Relaxed structures: CsPbBr3

Films of CsPbBr3 with (010) faces were cut to different thicknesses. Each has the bulk's composition, and bare surfaces. The in-plane lattice was held at the bulk's, and all atoms relaxed.

CsPbBr3 (Pnma), relaxed in PBE (GPAW):
{"group": "Pnma", "cell": {"a": 10.108, "b": 4.654, "c": 17.171}, "sites": [["Br", "4c", 0.0226, 0.25, 0.8913], ["Br", "4c", 0.1652, 0.25, 0.498], ["Br", "4c", 0.2037, 0.75, 0.7104], ["Cs", "4c", 0.0814, 0.75, 0.3263], ["Pb", "4c", 0.1657, 0.25, 0.0603]]}

The (010) surface of CsPbBr3 (Pnma), 4.7 Å film, relaxed in PBE (GPAW):
20
Lattice="17.1707 0 0 0 10.1083 0 0 0 15.3277" pbc="T T F"
Br 3.046 2.658 5.077
Br 5.54 7.712 5.077
Pb 0.844 1.468 6.364
Pb 7.741 6.522 6.364
Cs 5.728 0.846 6.765
Cs 2.857 5.9 6.765
Br 9.383 1.775 6.876
Br 16.373 6.829 6.876
Br 14.89 0.497 7.532
Br 10.866 5.551 7.532
Br 6.304 4.557 7.796
Br 2.281 9.611 7.796
Br 0.797 3.28 8.452
Br 7.788 8.334 8.452
Cs 14.314 4.208 8.563
Cs 11.442 9.262 8.563
Pb 9.43 3.586 8.964
Pb 16.326 8.64 8.964
Br 11.631 2.396 10.251
Br 14.125 7.45 10.251

The (010) surface of CsPbBr3 (Pnma), 7.0 Å film, relaxed in PBE (GPAW):
30
Lattice="17.1707 0 0 0 10.1083 0 0 0 17.6554" pbc="T T F"
Br 0.92 3.378 5.424
Br 7.665 8.432 5.424
Br 14.883 0.596 5.719
Br 10.873 5.65 5.719
Cs 14.45 4.312 6.187
Cs 11.306 9.366 6.187
Pb 0.478 0.923 6.56
Pb 8.108 5.977 6.56
Br 8.761 2.078 6.816
Br 16.995 7.132 6.816
Br 2.732 0.958 8.828
Br 12.4 1.897 8.828
Br 16.404 2.321 8.828
Pb 10.114 3.473 8.828
Cs 2.187 4.854 8.828
Br 5.854 6.012 8.828
Br 13.356 6.952 8.828
Br 9.352 7.375 8.828
Pb 15.642 8.527 8.828
Cs 6.398 9.908 8.828
Br 8.761 2.078 10.839
Br 16.995 7.132 10.839
Pb 0.478 0.923 11.095
Pb 8.108 5.977 11.095
Cs 14.45 4.312 11.468
Cs 11.306 9.366 11.468
Br 14.883 0.596 11.937
Br 10.873 5.65 11.937
Br 0.92 3.378 12.232
Br 7.665 8.432 12.232

The (010) surface of CsPbBr3 (Pnma), 9.3 Å film, relaxed in PBE (GPAW):
40
Lattice="17.1707 0 0 0 10.1083 0 0 0 19.9832" pbc="T T F"
Br 3.379 2.878 6.247
Br 5.206 7.933 6.247
Br 15.062 0.36 6.5
Br 10.694 5.414 6.5
Br 8.934 1.623 6.612
Br 16.822 6.677 6.612
Pb 0.937 1.585 6.736
Pb 7.648 6.64 6.736
Cs 14.158 4.24 6.819
Cs 11.598 9.294 6.819
Cs 5.67 0.838 8.248
Cs 2.915 5.892 8.248
Pb 9.802 3.45 8.576
Br 6.693 4.723 8.572
Pb 15.954 8.504 8.576
Br 1.892 9.777 8.572
Br 0.04 3.272 8.846
Br 8.545 8.326 8.846
Br 12.301 2.1 9.051
Br 13.455 7.154 9.051
Br 3.715 2.954 10.932
Br 4.87 8.009 10.932
Br 8.626 1.782 11.137
Br 17.13 6.837 11.137
Br 15.278 0.332 11.411
Pb 1.217 1.604 11.407
Br 10.478 5.386 11.411
Pb 7.369 6.658 11.407
Cs 14.256 4.216 11.735
Cs 11.5 9.271 11.735
Cs 5.573 0.814 13.165
Pb 9.523 3.469 13.247
Cs 3.012 5.868 13.165
Pb 16.233 8.523 13.247
Br 0.348 3.431 13.371
Br 8.237 8.485 13.371
Br 6.476 4.694 13.483
Br 2.109 9.749 13.483
Br 11.965 2.176 13.736
Br 13.791 7.23 13.736
